Relaxed structures: Ga2SeS

In Ga2SeS, every Ga atom was replaced by Al or In. Each began in the structure of Ga2SeS, and the atoms and the lattice relaxed within its symmetry.

Al2SeS (P-6m2), held on the lattice of Ga2SeS, relaxed in PBE+D3(BJ) (VASP) (doubtful):
{"group": "P-6m2", "cell": {"a": 3.681, "c": 15.579}, "sites": [["Al", "2g", 0, 0, 0.0821], ["Al", "2i", "2/3", "1/3", 0.418], ["S", "2i", "2/3", "1/3", 0.1461], ["Se", "2h", "1/3", "2/3", 0.3416]]}
